Relaxed structures: VSnH

In VSnH, a fraction x of the Sn atoms was replaced by Ge. Every composition used one cell of 12 atoms with 4 of these sites, and the atoms and the lattice relaxed.

VGeH (P-6m2), relaxed in PBEsol (VASP):
{"group": "P-6m2", "cell": {"a": 3.194, "c": 3.482}, "sites": [["Ge", "1c", "1/3", "2/3", 0], ["H", "1b", 0, 0, 0.5], ["V", "1f", "2/3", "1/3", 0.5]]}
